Relaxed structures: K2CuNbSe4

Films of K2CuNbSe4 with (100) faces were cut to different thicknesses. Each has the bulk's composition, and bare surfaces. The in-plane lattice was held at the bulk's, and all atoms relaxed.

K2CuNbSe4 (Fddd), relaxed in r2SCAN:
{"group": "Fddd", "origin": 2, "cell": {"a": 5.731, "b": 13.637, "c": 24.154}, "sites": [["Cu", "8b", 0.125, 0.125, 0.625], ["K", "16g", 0.125, 0.125, 0.3047], ["Nb", "8a", 0.125, 0.125, 0.125], ["Se", "32h", 0.1206, 0.2724, 0.4319]]}

The (100) surface of K2CuNbSe4 (Fddd), 4.3 Å film, relaxed in r2SCAN:
24
Lattice="13.8688 -0.0244 0 -6.6833 11.8866 0 0 0 15.8582" pbc="T T F"
Nb 6.934 -0.012 5.721
Se -1.425 5.375 6.573
Se 8.61 6.488 6.573
Se 1.602 1.222 6.765
Se 5.583 10.64 6.765
K 10.761 1.731 7.015
K -3.576 10.131 7.015
Se 5.319 1.079 7.098
Se 1.867 10.783 7.098
Cu 3.593 5.931 7.553
Cu 0 0 7.929
K 7.043 3.96 7.929
Nb -3.342 5.943 7.929
K 0.142 7.902 7.929
Cu 6.934 -0.012 8.306
K 0.115 3.567 8.844
Se 3.685 3.984 8.761
Se 3.5 7.878 8.761
K 7.071 8.295 8.844
Se 1.877 0.734 9.093
Se 5.309 11.128 9.093
Se 10.017 3.986 9.285
Se -2.832 7.876 9.285
Nb 3.593 5.931 10.137

The (100) surface of K2CuNbSe4 (Fddd), 4.3 Å film, relaxed in PBEsol:
24
Lattice="13.6209 0 0 -6.5434 11.6377 0 0 0 15.8582" pbc="T T F"
Nb 6.81 0 5.936
Se -1.374 5.248 6.565
Se 8.452 6.39 6.565
Se 1.602 1.21 6.764
Se 5.475 10.428 6.764
K 10.613 1.802 6.942
K -3.536 9.836 6.942
Se 5.14 1.001 7.29
Se 1.937 10.637 7.29
Cu 3.539 5.819 7.368
Cu 0 0 7.929
K 6.917 3.889 7.929
Nb -3.272 5.819 7.929
K 0.161 7.749 7.929
Cu 6.81 0 8.49
Se 3.526 3.872 8.568
Se 3.551 7.766 8.568
K 0.023 3.506 8.916
K 7.054 8.132 8.916
Se 1.866 0.741 9.094
Se 5.211 10.897 9.094
Se 9.851 3.901 9.293
Se -2.774 7.737 9.293
Nb 3.539 5.819 9.922

The (100) surface of K2CuNbSe4 (Fddd), 5.7 Å film, relaxed in r2SCAN:
32
Lattice="13.8688 -0.0244 0 -6.6833 11.8866 0 0 0 17.2773" pbc="T T F"
Nb 6.934 -0.012 5.452
Se -1.401 5.519 6.561
Se 8.586 6.343 6.561
Se 5.19 0.91 6.721
Se 1.995 10.953 6.721
Cu 3.593 5.931 6.818
Se 0.644 1.047 7.124
K 11.206 1.539 7.067
K -4.021 10.324 7.067
Se 6.542 10.816 7.124
Se 3.209 3.964 7.91
Nb -3.342 5.943 7.853
Se 3.977 7.898 7.91
Cu 6.934 -0.012 8.07
K 6.931 3.755 8.091
K 0.254 8.107 8.091
Cu 0 0 9.207
K -0.003 3.768 9.186
K 7.189 8.095 9.186
Se 10.143 3.952 9.367
Nb 3.593 5.931 9.424
Se -2.958 7.91 9.367
Se 7.578 1.035 10.153
K 4.272 1.551 10.21
K 2.914 10.311 10.21
Se -0.393 10.828 10.153
Cu -3.342 5.943 10.459
Se 12.125 0.897 10.556
Se -4.939 10.965 10.556
Se 5.534 5.507 10.716
Se 1.652 6.355 10.716
Nb 0 0 11.825

The (100) surface of K2CuNbSe4 (Fddd), 5.7 Å film, relaxed in PBEsol:
32
Lattice="13.6209 0 0 -6.5434 11.6377 0 0 0 17.2773" pbc="T T F"
Nb 6.81 0 5.576
Se -1.381 5.286 6.652
Cu 3.539 5.819 6.73
Se 8.458 6.351 6.652
Se 5.035 0.894 6.807
Se 2.042 10.743 6.807
K 11.039 1.64 7.031
K -3.962 9.998 7.031
Se 0.655 1.035 7.083
Se 6.423 10.602 7.083
Se 3.059 3.873 7.808
Se 4.019 7.764 7.808
K 6.808 3.69 7.977
Nb -3.272 5.819 7.968
K 0.27 7.948 7.977
Cu 6.81 0 8.136
Cu 0 0 9.141
K -0.003 3.69 9.3
Nb 3.539 5.819 9.309
K 7.08 7.948 9.3
Se 9.869 3.873 9.469
Se -2.792 7.764 9.469
Se 7.465 1.035 10.194
K 4.229 1.64 10.246
K 2.849 9.998 10.246
Se -0.388 10.602 10.194
Se 11.846 0.894 10.47
Cu -3.272 5.819 10.547
Se -4.768 10.743 10.47
Se 5.43 5.286 10.626
Se 1.648 6.351 10.626
Nb 0 0 11.701

The (100) surface of K2CuNbSe4 (Fddd), 7.1 Å film, relaxed in r2SCAN:
40
Lattice="13.8688 -0.0244 0 -6.6833 11.8866 0 0 0 18.6963" pbc="T T F"
Se 0.716 0.984 6.282
Se -1.328 5.566 6.326
Se 8.513 6.297 6.326
Se 6.469 10.878 6.282
Nb 6.934 -0.012 6.54
K 11.519 1.917 6.529
K -4.333 9.946 6.529
Cu 3.593 5.931 6.752
Nb -3.342 5.943 7.561
Se 5.084 0.537 7.845
Se 2.102 11.326 7.845
Se 3.087 4.011 7.892
Se 4.099 7.851 7.892
K 7.063 3.707 7.962
K 0.122 8.155 7.962
Cu 0 0 8.373
Se 10.208 3.963 8.999
Se -3.023 7.899 8.999
Cu 6.934 -0.012 9.348
K -0.203 3.797 9.348
Nb 3.593 5.931 9.348
K 7.388 8.065 9.348
Se 12.032 0.719 9.698
Se -4.846 11.143 9.698
Cu -3.342 5.943 10.324
K 3.69 1.81 10.735
K 3.496 10.052 10.735
Se 5.496 5.366 10.804
Se 1.689 6.497 10.804
Se 7.427 1.854 10.851
Se -0.242 10.008 10.851
Nb 0 0 11.135
Cu 3.593 5.931 11.944
Nb 6.934 -0.012 12.156
K 10.964 2.902 12.167
K -3.779 8.96 12.167
Se 0.724 1.917 12.37
Se 9.314 5.818 12.414
Se -2.128 6.044 12.414
Se 6.462 9.946 12.37

The (100) surface of K2CuNbSe4 (Fddd), 7.1 Å film, relaxed in PBEsol:
40
Lattice="13.6209 0 0 -6.5434 11.6377 0 0 0 18.6963" pbc="T T F"
Se 0.725 0.971 6.275
Se 6.353 10.666 6.275
Se -1.285 5.408 6.365
Se 8.363 6.229 6.365
K 11.307 1.945 6.513
K -4.229 9.693 6.513
Nb 6.81 0 6.593
Cu 3.539 5.819 6.774
Nb -3.272 5.819 7.617
Se 4.955 0.548 7.88
K 6.913 3.632 7.9
Se 3.045 3.897 7.894
Se 4.033 7.741 7.894
K 0.165 8.006 7.9
Se 2.122 11.089 7.88
Cu 0 0 8.346
Se 9.996 3.875 9.052
Se -2.919 7.763 9.052
Cu 6.81 0 9.348
K -0.184 3.726 9.348
Nb 3.539 5.819 9.348
K 7.261 7.912 9.348
Se 11.776 0.709 9.645
Se -4.699 10.929 9.645
Cu -3.272 5.819 10.35
K 3.654 1.8 10.797
Se 7.306 1.87 10.816
Se 5.438 5.242 10.802
Se 1.64 6.396 10.802
Se -0.228 9.768 10.816
K 3.424 9.838 10.797
Nb 0 0 11.079
Cu 3.539 5.819 11.923
Nb 6.81 0 12.103
K 10.808 2.831 12.183
K -3.731 8.807 12.183
Se 0.681 1.911 12.332
Se 6.396 9.727 12.332
Se 9.143 5.704 12.421
Se -2.065 5.934 12.421
